Relaxed structures: Li3TaSSe3

In Li3TaSSe3, one Se atom in 12 was replaced by Cl or As. All runs used one cell of 32 atoms, in which the atoms and the lattice relaxed.

Li3TaSSe3 (R3m), relaxed in HSE06:
{"group": "R3m", "cell": {"a": 8.71, "c": 11.077}, "sites": [["Li", "9b", 0.0064, 0.5032, 0.6676], ["S", "3a", 0, 0, 0.966], ["Se", "9b", 0.0331, 0.5165, 0.9072], ["Ta", "3a", 0, 0, 0.1705]]}

Li3TaSSe3 (R3m), relaxed in r2SCAN+D3(BJ):
{"group": "R3m", "cell": {"a": 8.512, "c": 10.888}, "sites": [["Li", "9b", 0.0053, 0.5026, 0.668], ["S", "3a", 0, 0, 0.9619], ["Se", "9b", 0.0256, 0.5128, 0.9082], ["Ta", "3a", 0, 0, 0.1702]]}

Cl substituting for Se in Li3TaSSe3 (R3m), 1 in 12, spin-polarized, relaxed in HSE06:
32
Lattice="8.6404 5.0473 -3.7247 8.6491 -4.9935 3.8168 -0.0509 -10.0065 -3.7247" pbc="T T T"
Ta 8.648 -4.993 -5.581
Se 6.654 -6.098 -4.835
Se 8.608 -2.714 -4.835
Se 10.586 -6.112 -4.747
Li 6.216 -3.589 -4.278
Li 8.589 -7.516 -3.659
Li 10.803 -3.681 -3.659
Ta 4.381 -2.529 -1.892
Ta 8.603 -9.976 -1.729
Ta 12.941 -2.463 -1.729
Se 2.452 -3.739 -1.087
Se 4.464 -0.254 -1.087
Se 10.582 -11.086 -0.973
Se 8.582 -7.703 -0.979
Se 10.962 -3.581 -0.979
Se 14.892 -3.622 -0.973
Se 6.667 -11.13 -0.913
Se 12.972 -0.209 -0.913
Cl 6.101 -3.522 -0.485
S 12.812 -7.397 -0.35
S 4.3 -7.467 -0.269
S 8.617 0.01 -0.269
Li 2.24 -1.293 -0.025
Li 8.673 -12.572 0.056
Li 6.412 -8.722 0.108
Li 10.78 -8.678 0.124
Li 12.905 -4.997 0.124
Li 10.76 -1.192 0.108
Li 15.224 -1.225 0.056
Li 4.265 -5.013 0.196
Li 6.474 -1.187 0.196
S 8.737 -5.044 3.42

Cl substituting for Se in Li3TaSSe3 (R3m), 1 in 12, spin-polarized, relaxed in PBEsol:
32
Lattice="8.522 4.9652 -3.6554 8.5668 -4.946 3.7839 -0.039 -9.8629 -3.6554" pbc="T T T"
Ta 8.545 -4.933 -5.46
Se 6.554 -6.041 -4.707
Se 8.508 -2.655 -4.707
Se 10.489 -6.056 -4.634
Li 6.151 -3.551 -4.146
Li 8.493 -7.425 -3.572
Li 10.677 -3.643 -3.572
Ta 4.329 -2.499 -1.864
Ta 8.516 -9.86 -1.673
Ta 12.797 -2.445 -1.673
Se 2.409 -3.703 -1.054
Se 4.412 -0.235 -1.054
Se 6.582 -11.024 -0.861
Se 10.502 -10.96 -0.914
Se 8.493 -7.585 -0.924
Se 10.815 -3.563 -0.924
Se 14.743 -3.615 -0.914
Se 12.838 -0.188 -0.861
Cl 6.062 -3.5 -0.514
S 4.27 -7.366 -0.284
S 12.651 -7.304 -0.345
S 8.514 -0.014 -0.284
Li 2.214 -1.278 -0.002
Li 8.593 -12.413 0.103
Li 6.348 -8.626 0.125
Li 10.644 -1.185 0.125
Li 15.046 -1.235 0.103
Li 10.651 -8.576 0.153
Li 4.251 -4.949 0.202
Li 12.753 -4.936 0.153
Li 6.411 -1.207 0.202
S 8.657 -4.998 3.368

Cl substituting for Se in Li3TaSSe3 (R3m), 1 in 12, spin-polarized, relaxed in r2SCAN:
32
Lattice="8.5924 5.0111 -3.7012 8.6314 -4.9833 3.8285 -0.0435 -9.9468 -3.7012" pbc="T T T"
Ta 8.613 -4.973 -5.532
Se 6.618 -6.081 -4.78
Se 8.575 -2.691 -4.78
Se 10.558 -6.095 -4.703
Li 6.184 -3.57 -4.227
Li 8.559 -7.484 -3.617
Li 10.761 -3.671 -3.617
Ta 4.369 -2.522 -1.892
Ta 8.578 -9.938 -1.697
Ta 12.896 -2.459 -1.697
Se 2.442 -3.733 -1.077
Se 4.454 -0.248 -1.077
Se 6.641 -11.098 -0.879
Se 10.563 -11.044 -0.936
Se 8.555 -7.661 -0.946
Se 10.912 -3.578 -0.946
Se 14.846 -3.626 -0.936
Se 12.932 -0.202 -0.879
Cl 6.101 -3.523 -0.496
S 4.302 -7.428 -0.263
S 12.752 -7.362 -0.337
S 8.584 -0.012 -0.263
Li 2.239 -1.292 -0.016
Li 8.655 -12.512 0.1
Li 6.399 -8.693 0.131
Li 10.727 -1.195 0.131
Li 15.163 -1.24 0.1
Li 10.734 -8.644 0.158
Li 4.269 -4.98 0.21
Li 12.854 -4.974 0.158
Li 6.447 -1.208 0.21
S 8.722 -5.036 3.429

Cl substituting for Se in Li3TaSSe3 (R3m), 1 in 12, spin-polarized, relaxed in r2SCAN+D3(BJ):
32
Lattice="8.3975 4.9231 -3.5568 8.4886 -4.9009 3.7955 -0.0648 -9.7341 -3.5568" pbc="T T T"
Ta 8.385 -4.841 -5.253
Se 6.338 -5.913 -4.598
Se 8.29 -2.532 -4.598
Li 5.841 -3.372 -4.352
Se 10.267 -5.928 -4.252
Li 8.197 -7.242 -3.307
Li 10.37 -3.478 -3.307
Ta 4.287 -2.475 -1.846
Ta 8.398 -9.743 -1.549
Ta 12.636 -2.401 -1.549
Se 6.538 -11.098 -0.858
Se 2.445 -3.728 -0.905
Se 4.451 -0.254 -0.905
Se 12.88 -0.113 -0.858
Se 10.44 -10.725 -0.775
Se 14.508 -3.679 -0.775
Se 8.18 -7.513 -0.698
Cl 6.169 -3.562 -0.741
Se 10.597 -3.328 -0.698
S 4.167 -7.395 -0.256
S 12.292 -7.097 -0.271
S 8.487 0.089 -0.256
Li 8.627 -12.332 0.131
Li 4.408 -4.976 0.103
Li 6.514 -1.33 0.103
Li 14.993 -1.305 0.131
Li 6.109 -8.798 0.195
Li 2.336 -1.349 0.226
Li 10.674 -0.892 0.195
Li 10.361 -8.39 0.392
Li 12.447 -4.777 0.392
S 8.733 -5.042 3.398

As substituting for Se in Li3TaSSe3 (R3m), 1 in 12, spin-polarized, relaxed in HSE06:
32
Lattice="8.7992 5.0972 -3.6754 8.7281 -5.0392 3.5832 -0.0147 -10.1689 -3.6754" pbc="T T T"
Ta 8.761 -5.058 -5.489
Se 6.783 -6.18 -4.732
Se 10.707 -6.182 -4.67
Se 8.743 -2.785 -4.732
Li 6.488 -3.746 -3.849
Li 8.743 -7.609 -3.665
Li 10.961 -3.767 -3.665
Ta 8.773 -10.121 -1.871
Ta 13.152 -2.537 -1.871
Ta 4.353 -2.513 -1.722
Se 6.811 -11.303 -1.176
Se 13.194 -0.247 -1.176
Se 10.733 -11.248 -1.084
Se 15.107 -3.672 -1.084
Se 8.717 -7.879 -1.033
Se 2.38 -3.652 -0.952
Se 11.182 -3.609 -1.033
Se 4.353 -0.235 -0.952
As 6.356 -3.669 -0.858
S 4.317 -7.714 -0.46
S 8.839 0.118 -0.46
S 13.115 -7.572 -0.403
Li 4.286 -5.251 -0.177
Li 6.691 -1.086 -0.177
Li 8.759 -12.741 -0.141
Li 6.478 -8.919 -0.071
Li 10.963 -1.151 -0.071
Li 15.414 -1.215 -0.141
Li 10.954 -8.84 -0.001
Li 13.133 -5.066 -0.001
Li 2.136 -1.233 0.038
S 8.74 -5.046 3.182

As substituting for Se in Li3TaSSe3 (R3m), 1 in 12, spin-polarized, relaxed in PBEsol:
32
Lattice="8.6939 5.012 -3.5912 8.6623 -5.0012 3.5296 0.0064 -10.0351 -3.5912" pbc="T T T"
Ta 8.661 -5 -5.335
Se 6.682 -6.126 -4.584
Se 8.646 -2.724 -4.584
Se 10.608 -6.124 -4.516
Li 6.435 -3.715 -3.654
Li 8.646 -7.534 -3.57
Li 10.848 -3.72 -3.57
Ta 8.727 -10.033 -1.827
Ta 13.052 -2.541 -1.827
Ta 4.29 -2.477 -1.656
Se 6.766 -11.237 -1.159
Se 13.114 -0.241 -1.159
Se 10.694 -11.15 -1.039
Se 8.65 -7.799 -0.97
Se 15.003 -3.686 -1.039
Se 11.079 -3.592 -0.97
Se 2.317 -3.623 -0.893
Se 4.296 -0.195 -0.893
As 6.281 -3.626 -0.784
S 4.307 -7.652 -0.501
S 8.781 0.096 -0.501
S 13.006 -7.509 -0.392
Li 4.242 -5.21 -0.202
Li 6.633 -1.069 -0.202
Li 8.721 -12.604 -0.107
Li 6.431 -8.865 -0.08
Li 15.276 -1.251 -0.107
Li 10.893 -1.137 -0.08
Li 10.873 -8.763 0.025
Li 13.025 -5.035 0.025
Li 2.098 -1.211 0.057
S 8.669 -5.005 3.112

As substituting for Se in Li3TaSSe3 (R3m), 1 in 12, spin-polarized, relaxed in r2SCAN:
32
Lattice="8.7683 5.0693 -3.6518 8.7142 -5.0311 3.5731 -0.006 -10.1282 -3.6518" pbc="T T T"
Ta 8.734 -5.043 -5.443
Se 6.752 -6.167 -4.689
Se 8.717 -2.764 -4.689
Se 10.682 -6.167 -4.62
Li 6.468 -3.734 -3.794
Li 8.715 -7.586 -3.633
Li 10.927 -3.755 -3.633
Ta 8.766 -10.098 -1.856
Ta 13.128 -2.542 -1.856
Ta 4.333 -2.501 -1.705
Se 6.802 -11.289 -1.167
Se 13.178 -0.246 -1.167
Se 10.732 -11.222 -1.066
Se 15.085 -3.683 -1.066
Se 8.702 -7.855 -1.01
Se 11.154 -3.609 -1.01
As 6.341 -3.661 -0.862
Se 2.361 -3.647 -0.929
Se 4.339 -0.221 -0.929
S 4.319 -7.699 -0.473
S 8.827 0.109 -0.473
S 13.079 -7.551 -0.4
Li 4.282 -5.241 -0.186
Li 6.679 -1.088 -0.186
Li 8.758 -12.703 -0.127
Li 6.471 -8.908 -0.069
Li 15.38 -1.233 -0.127
Li 10.95 -1.15 -0.069
Li 10.93 -8.823 0.016
Li 13.106 -5.054 0.016
Li 2.129 -1.229 0.051
S 8.728 -5.039 3.166

As substituting for Se in Li3TaSSe3 (R3m), 1 in 12, spin-polarized, relaxed in r2SCAN+D3(BJ):
32
Lattice="8.5651 4.9915 -3.5126 8.5295 -4.9245 3.5192 -0.0402 -9.9133 -3.5126" pbc="T T T"
Ta 8.485 -4.899 -5.187
Se 6.43 -5.984 -4.586
Se 8.397 -2.577 -4.586
Se 10.331 -5.965 -4.098
Li 6.05 -3.493 -4.002
Li 8.263 -7.313 -3.308
Li 10.465 -3.499 -3.308
Ta 8.555 -9.888 -1.733
Ta 12.841 -2.465 -1.733
Ta 4.233 -2.444 -1.632
Se 6.711 -11.323 -1.204
Se 13.161 -0.15 -1.204
As 6.322 -3.65 -1.103
Se 10.602 -10.843 -0.927
Se 14.691 -3.76 -0.927
Se 8.225 -7.724 -0.758
Se 10.802 -3.261 -0.758
Se 2.36 -3.648 -0.713
Se 4.339 -0.22 -0.713
S 4.128 -7.682 -0.475
S 8.717 0.266 -0.475
S 12.507 -7.221 -0.362
Li 4.354 -5.255 -0.346
Li 6.728 -1.143 -0.346
Li 8.77 -12.536 -0.173
Li 15.242 -1.327 -0.173
Li 6.111 -9.087 -0.027
Li 10.925 -0.749 -0.027
Li 10.471 -8.522 0.252
Li 12.615 -4.807 0.252
Li 2.27 -1.31 0.394
S 8.774 -5.066 3.115
